Relaxed structures: HfMnAu6

A uniaxial stress strained HfMnAu6 along [010]. Positive strain is tensile. Indices refer to the conventional cell of the ordered crystal (C2/m). On the tetragonal axes of the simpler crystal in which Hf and Mn aren't told apart, [010] is of the type <100>. The atoms and the rest of the lattice relaxed, so that the only stress is the imposed one.

HfMnAu6 (C2/m), spin-polarized, relaxed in PBEsol:
{"group": "C2/m", "cell": {"a": 8.957, "b": 4.139, "c": 8.301, "beta": 117.89}, "sites": [["Au", "4i", 0.0003, 0.5, 0.2503], ["Au", "4i", 0.2478, 0, 0.8711], ["Au", "4i", 0.2482, 0.5, 0.6217], ["Hf", "2a", 0, 0, 0], ["Mn", "2c", 0, 0, 0.5]]}

HfMnAu6 (C2/m), spin-polarized, relaxed in HSE06:
{"group": "C2/m", "cell": {"a": 9.142, "b": 4.166, "c": 8.348, "beta": 117.32}, "sites": [["Au", "4i", 0.001, 0.5, 0.2496], ["Au", "4i", 0.2494, 0.5, 0.6245], ["Au", "4i", 0.2497, 0, 0.8747], ["Hf", "2a", 0, 0, 0], ["Mn", "2c", 0, 0, 0.5]]}

HfMnAu6 (C2/m), spin-polarized, relaxed in HISS:
{"group": "C2/m", "cell": {"a": 9.145, "b": 4.159, "c": 8.337, "beta": 117.25}, "sites": [["Au", "4i", 0.0008, 0.5, 0.2493], ["Au", "4i", 0.2497, 0.5, 0.1246], ["Au", "4i", 0.25, 0.5, 0.6251], ["Hf", "2a", 0, 0, 0], ["Mn", "2c", 0, 0, 0.5]]}

HfMnAu6 (C2/m), +1.2% uniaxial strain along [010], spin-polarized, relaxed in PBEsol:
{"group": "C2/m", "cell": {"a": 8.9, "b": 4.189, "c": 8.277, "beta": 117.96}, "sites": [["Au", "4i", 0.0008, 0.5, 0.7504], ["Au", "4i", 0.2478, 0, 0.8701], ["Au", "4i", 0.2493, 0.5, 0.6214], ["Hf", "2a", 0, 0, 0], ["Mn", "2c", 0, 0, 0.5]]}

HfMnAu6 (C2/m), +1.2% uniaxial strain along [010], spin-polarized, relaxed in r2SCAN:
{"group": "C2/m", "cell": {"a": 9.014, "b": 4.222, "c": 8.346, "beta": 117.82}, "sites": [["Au", "4i", 0.0004, 0.5, 0.2491], ["Au", "4i", 0.2483, 0, 0.8721], ["Au", "4i", 0.2493, 0.5, 0.6228], ["Hf", "2a", 0, 0, 0], ["Mn", "2c", 0, 0, 0.5]]}

HfMnAu6 (C2/m), +1.2% uniaxial strain along [010], spin-polarized, relaxed in HSE06:
{"group": "C2/m", "cell": {"a": 9.09, "b": 4.215, "c": 8.319, "beta": 117.36}, "sites": [["Au", "4i", 0.0003, 0.5, 0.2492], ["Au", "4i", 0.2498, 0, 0.8741], ["Au", "4i", 0.2499, 0, 0.3757], ["Hf", "2a", 0, 0, 0], ["Mn", "2c", 0, 0, 0.5]]}

HfMnAu6 (C2/m), +1.2% uniaxial strain along [010], spin-polarized, relaxed in HISS:
{"group": "C2/m", "cell": {"a": 9.093, "b": 4.207, "c": 8.309, "beta": 117.29}, "sites": [["Au", "4i", 0.0003, 0.5, 0.249], ["Au", "4i", 0.2495, 0, 0.3751], ["Au", "4i", 0.2497, 0.5, 0.1251], ["Hf", "2a", 0, 0, 0], ["Mn", "2c", 0, 0, 0.5]]}

HfMnAu6 (C2/m), +2.4% uniaxial strain along [010], spin-polarized, relaxed in PBEsol:
{"group": "C2/m", "cell": {"a": 8.842, "b": 4.238, "c": 8.262, "beta": 118.09}, "sites": [["Au", "4i", 0.0021, 0.5, 0.7512], ["Au", "4i", 0.2478, 0, 0.8691], ["Au", "4i", 0.2498, 0, 0.3791], ["Hf", "2a", 0, 0, 0], ["Mn", "2c", 0, 0, 0.5]]}

HfMnAu6 (C2/m), +2.4% uniaxial strain along [010], spin-polarized, relaxed in r2SCAN:
{"group": "C2/m", "cell": {"a": 8.964, "b": 4.272, "c": 8.314, "beta": 117.84}, "sites": [["Au", "4i", 0.0007, 0.5, 0.7515], ["Au", "4i", 0.2482, 0, 0.8712], ["Au", "4i", 0.2496, 0, 0.3774], ["Hf", "2a", 0, 0, 0], ["Mn", "2c", 0, 0, 0.5]]}

HfMnAu6 (C2/m), +2.4% uniaxial strain along [010], spin-polarized, relaxed in HSE06:
{"group": "C2/m", "cell": {"a": 9.033, "b": 4.265, "c": 8.306, "beta": 117.5}, "sites": [["Au", "4i", 0.0004, 0.5, 0.7515], ["Au", "4i", 0.2493, 0, 0.376], ["Au", "4i", 0.2497, 0, 0.8734], ["Hf", "2a", 0, 0, 0], ["Mn", "2c", 0, 0, 0.5]]}

HfMnAu6 (C2/m), +2.4% uniaxial strain along [010], spin-polarized, relaxed in HISS:
{"group": "C2/m", "cell": {"a": 9.041, "b": 4.257, "c": 8.288, "beta": 117.37}, "sites": [["Au", "4i", 0.0003, 0.5, 0.7516], ["Au", "4i", 0.2489, 0, 0.3753], ["Au", "4i", 0.2498, 0.5, 0.1258], ["Hf", "2a", 0, 0, 0], ["Mn", "2c", 0, 0, 0.5]]}

HfMnAu6 (C2/m), +3.6% uniaxial strain along [010], spin-polarized, relaxed in PBEsol:
{"group": "C2/m", "cell": {"a": 8.777, "b": 4.288, "c": 8.264, "beta": 118.32}, "sites": [["Au", "4i", 0.0033, 0.5, 0.7521], ["Au", "4i", 0.2477, 0, 0.868], ["Au", "4i", 0.2491, 0, 0.3796], ["Hf", "2a", 0, 0, 0], ["Mn", "2c", 0, 0, 0.5]]}

HfMnAu6 (C2/m), +3.6% uniaxial strain along [010], spin-polarized, relaxed in r2SCAN:
{"group": "C2/m", "cell": {"a": 8.914, "b": 4.323, "c": 8.29, "beta": 117.9}, "sites": [["Au", "4i", 0.0018, 0.5, 0.7522], ["Au", "4i", 0.2482, 0, 0.8704], ["Au", "4i", 0.2487, 0, 0.3777], ["Hf", "2a", 0, 0, 0], ["Mn", "2c", 0, 0, 0.5]]}

HfMnAu6 (C2/m), +3.6% uniaxial strain along [010], spin-polarized, relaxed in HSE06:
{"group": "C2/m", "cell": {"a": 8.97, "b": 4.315, "c": 8.308, "beta": 117.72}, "sites": [["Au", "4i", 0.001, 0.5, 0.7522], ["Au", "4i", 0.2489, 0, 0.3763], ["Au", "4i", 0.2495, 0, 0.8726], ["Hf", "2a", 0, 0, 0], ["Mn", "2c", 0, 0, 0.5]]}

HfMnAu6 (C2/m), +3.6% uniaxial strain along [010], spin-polarized, relaxed in HISS:
{"group": "C2/m", "cell": {"a": 8.977, "b": 4.307, "c": 8.297, "beta": 117.65}, "sites": [["Au", "4i", 0.0007, 0.5, 0.7524], ["Au", "4i", 0.2487, 0, 0.3756], ["Au", "4i", 0.2498, 0, 0.8735], ["Hf", "2a", 0, 0, 0], ["Mn", "2c", 0, 0, 0.5]]}

HfMnAu6 (C2/m), +3.6% uniaxial strain along [010], other dimensions held, spin-polarized, relaxed in PBEsol:
{"group": "C2/m", "cell": {"a": 8.957, "b": 4.288, "c": 8.301, "beta": 117.89}, "sites": [["Au", "4i", 0.002, 0.5, 0.7517], ["Au", "4i", 0.2481, 0, 0.8697], ["Au", "4i", 0.249, 0, 0.3784], ["Hf", "2a", 0, 0, 0], ["Mn", "2c", 0, 0, 0.5]]}

HfMnAu6 (C2/m), +3.6% uniaxial strain along [010], other dimensions held, spin-polarized, relaxed in r2SCAN:
{"group": "C2/m", "cell": {"a": 9.067, "b": 4.323, "c": 8.38, "beta": 117.79}, "sites": [["Au", "4i", 0.0003, 0.5, 0.7523], ["Au", "4i", 0.2483, 0, 0.8719], ["Au", "4i", 0.2491, 0, 0.3766], ["Hf", "2a", 0, 0, 0], ["Mn", "2c", 0, 0, 0.5]]}

HfMnAu6 (C2/m), +3.6% uniaxial strain along [010], other dimensions held, spin-polarized, relaxed in HSE06:
{"group": "C2/m", "cell": {"a": 9.143, "b": 4.315, "c": 8.347, "beta": 117.31}, "sites": [["Au", "4i", 0.0001, 0.5, 0.7521], ["Au", "4i", 0.2485, 0, 0.375], ["Au", "4i", 0.2499, 0.5, 0.1259], ["Hf", "2a", 0, 0, 0], ["Mn", "2c", 0, 0, 0.5]]}

HfMnAu6 (C2/m), +3.6% uniaxial strain along [010], other dimensions held, spin-polarized, relaxed in HISS:
{"group": "C2/m", "cell": {"a": 9.146, "b": 4.307, "c": 8.335, "beta": 117.24}, "sites": [["Au", "4i", 0, 0.5, 0.7523], ["Au", "4i", 0.2481, 0, 0.3744], ["Au", "4i", 0.2494, 0.5, 0.1251], ["Hf", "2a", 0, 0, 0], ["Mn", "2c", 0, 0, 0.5]]}
